Relaxed structures: HgCdSeTe

A uniaxial stress strained HgCdSeTe along [1-100]. Positive strain is tensile. Indices refer to the conventional cell of the ordered crystal (P3m1). The atoms and the rest of the lattice relaxed, so that the only stress is the imposed one.

HgCdSeTe (P3m1), -1.2% uniaxial strain along [1-100], relaxed in r2SCAN (VASP):
{"group": "Cm", "cell": {"a": 7.708, "b": 4.534, "c": 14.772, "beta": 90.02}, "sites": [["Cd", "2a", 0.1643, 0.5, 0.2647], ["Cd", "2a", 0.3336, 0, 0.9999], ["Hg", "2a", 0.1678, 0.5, 0.7354], ["Hg", "2a", 0.3344, 0, 0.4997], ["Se", "2a", 0.1701, 0.5, 0.5542], ["Se", "2a", 0.3288, 0, 0.3168], ["Te", "2a", 0.1699, 0.5, 0.0714], ["Te", "2a", 0.331, 0, 0.8078]]}

HgCdSeTe (P3m1), -1.2% uniaxial strain along [1-100], relaxed in PBEsol (VASP):
{"group": "Cm", "cell": {"a": 7.639, "b": 4.493, "c": 14.648, "beta": 90.02}, "sites": [["Cd", "2a", 0.1647, 0.5, 0.2643], ["Cd", "2a", 0.3335, 0, 0.9997], ["Hg", "2a", 0.1678, 0.5, 0.7357], ["Hg", "2a", 0.3342, 0, 0.4997], ["Se", "2a", 0.17, 0.5, 0.5545], ["Se", "2a", 0.329, 0, 0.3168], ["Te", "2a", 0.1698, 0.5, 0.0713], ["Te", "2a", 0.331, 0, 0.8081]]}

HgCdSeTe (P3m1), -1.2% uniaxial strain along [1-100], relaxed in SOGGA (VASP):
{"group": "Cm", "cell": {"a": 7.607, "b": 4.476, "c": 14.578, "beta": 90.02}, "sites": [["Cd", "2a", 0.1643, 0.5, 0.2646], ["Cd", "2a", 0.3338, 0, 0.9996], ["Hg", "2a", 0.1676, 0.5, 0.7355], ["Hg", "2a", 0.3344, 0, 0.4999], ["Se", "2a", 0.1702, 0.5, 0.5543], ["Se", "2a", 0.3287, 0, 0.317], ["Te", "2a", 0.1701, 0.5, 0.0714], ["Te", "2a", 0.3308, 0, 0.8078]]}

HgCdSeTe (P3m1), +1.2% uniaxial strain along [1-100], relaxed in r2SCAN (VASP):
{"group": "Cm", "cell": {"a": 7.895, "b": 4.475, "c": 14.706, "beta": 90.01}, "sites": [["Cd", "2a", 0.1669, 0.5, 0.0005], ["Cd", "2a", 0.3314, 0, 0.2653], ["Hg", "2a", 0.1676, 0.5, 0.5001], ["Hg", "2a", 0.3343, 0, 0.736], ["Se", "2a", 0.1626, 0.5, 0.3162], ["Se", "2a", 0.3365, 0, 0.5537], ["Te", "2a", 0.1643, 0.5, 0.8073], ["Te", "2a", 0.3363, 0, 0.0709]]}

HgCdSeTe (P3m1), +1.2% uniaxial strain along [1-100], relaxed in PBEsol (VASP):
{"group": "Cm", "cell": {"a": 7.824, "b": 4.435, "c": 14.579, "beta": 90.01}, "sites": [["Cd", "2a", 0.1667, 0.5, 0.0003], ["Cd", "2a", 0.3316, 0, 0.2648], ["Hg", "2a", 0.1674, 0.5, 0.5002], ["Hg", "2a", 0.3344, 0, 0.7363], ["Se", "2a", 0.1628, 0.5, 0.3162], ["Se", "2a", 0.3364, 0, 0.5539], ["Te", "2a", 0.1645, 0.5, 0.8075], ["Te", "2a", 0.3361, 0, 0.0707]]}

HgCdSeTe (P3m1), +1.2% uniaxial strain along [1-100], relaxed in SOGGA (VASP):
{"group": "Cm", "cell": {"a": 7.792, "b": 4.417, "c": 14.509, "beta": 90.01}, "sites": [["Cd", "2a", 0.1668, 0.5, 0.0002], ["Cd", "2a", 0.3315, 0, 0.2651], ["Hg", "2a", 0.1676, 0.5, 0.5004], ["Hg", "2a", 0.3344, 0, 0.7361], ["Se", "2a", 0.1626, 0.5, 0.3164], ["Se", "2a", 0.3366, 0, 0.5537], ["Te", "2a", 0.1644, 0.5, 0.8073], ["Te", "2a", 0.3362, 0, 0.0709]]}

HgCdSeTe (P3m1), +2.4% uniaxial strain along [1-100], relaxed in r2SCAN (VASP):
{"group": "Cm", "cell": {"a": 7.989, "b": 4.45, "c": 14.663, "beta": 90.0}, "sites": [["Cd", "2a", 0.1672, 0.5, 0.0008], ["Cd", "2a", 0.3297, 0, 0.2655], ["Hg", "2a", 0.169, 0.5, 0.5004], ["Hg", "2a", 0.3344, 0, 0.7364], ["Se", "2a", 0.1591, 0.5, 0.3159], ["Se", "2a", 0.3396, 0, 0.5534], ["Te", "2a", 0.1619, 0.5, 0.807], ["Te", "2a", 0.339, 0, 0.0706]]}

HgCdSeTe (P3m1), +2.4% uniaxial strain along [1-100], relaxed in PBEsol (VASP):
{"group": "Cm", "cell": {"a": 7.917, "b": 4.411, "c": 14.536, "beta": 90.0}, "sites": [["Cd", "2a", 0.1673, 0.5, 0.0007], ["Cd", "2a", 0.3295, 0, 0.2651], ["Hg", "2a", 0.1688, 0.5, 0.5004], ["Hg", "2a", 0.3346, 0, 0.7367], ["Se", "2a", 0.1589, 0.5, 0.3159], ["Se", "2a", 0.3395, 0, 0.5536], ["Te", "2a", 0.1622, 0.5, 0.8072], ["Te", "2a", 0.3391, 0, 0.0704]]}

HgCdSeTe (P3m1), +2.4% uniaxial strain along [1-100], relaxed in SOGGA (VASP):
{"group": "Cm", "cell": {"a": 7.885, "b": 4.392, "c": 14.465, "beta": 90.0}, "sites": [["Cd", "2a", 0.1676, 0.5, 0.0006], ["Cd", "2a", 0.3293, 0, 0.2654], ["Hg", "2a", 0.1689, 0.5, 0.5007], ["Hg", "2a", 0.3345, 0, 0.7365], ["Se", "2a", 0.1586, 0.5, 0.3161], ["Se", "2a", 0.3397, 0, 0.5533], ["Te", "2a", 0.162, 0.5, 0.8069], ["Te", "2a", 0.3394, 0, 0.0706]]}

HgCdSeTe (P3m1), +2.4% uniaxial strain along [1-100], other dimensions held, relaxed in r2SCAN (VASP):
{"group": "Cm", "cell": {"a": 7.989, "b": 4.504, "c": 14.74, "beta": 90.0}, "sites": [["Cd", "2a", 0.1667, 0.5, 0.0009], ["Cd", "2a", 0.331, 0, 0.2654], ["Hg", "2a", 0.1683, 0.5, 0.5003], ["Hg", "2a", 0.3343, 0, 0.7366], ["Se", "2a", 0.1619, 0.5, 0.316], ["Se", "2a", 0.3373, 0, 0.5536], ["Te", "2a", 0.1636, 0.5, 0.8068], ["Te", "2a", 0.3367, 0, 0.0703]]}

HgCdSeTe (P3m1), +2.4% uniaxial strain along [1-100], other dimensions held, relaxed in PBEsol (VASP):
{"group": "Cm", "cell": {"a": 7.917, "b": 4.464, "c": 14.615, "beta": 90.0}, "sites": [["Cd", "2a", 0.1668, 0.5, 0.0007], ["Cd", "2a", 0.3309, 0, 0.2649], ["Hg", "2a", 0.1683, 0.5, 0.5004], ["Hg", "2a", 0.3343, 0, 0.7369], ["Se", "2a", 0.1617, 0.5, 0.316], ["Se", "2a", 0.3375, 0, 0.5539], ["Te", "2a", 0.1637, 0.5, 0.8071], ["Te", "2a", 0.3368, 0, 0.0701]]}

HgCdSeTe (P3m1), +2.4% uniaxial strain along [1-100], other dimensions held, relaxed in SOGGA (VASP):
{"group": "Cm", "cell": {"a": 7.885, "b": 4.446, "c": 14.544, "beta": 90.0}, "sites": [["Cd", "2a", 0.1668, 0.5, 0.0006], ["Cd", "2a", 0.3309, 0, 0.2652], ["Hg", "2a", 0.1682, 0.5, 0.5007], ["Hg", "2a", 0.3343, 0, 0.7367], ["Se", "2a", 0.1617, 0.5, 0.3162], ["Se", "2a", 0.3375, 0, 0.5536], ["Te", "2a", 0.1637, 0.5, 0.8068], ["Te", "2a", 0.3369, 0, 0.0703]]}
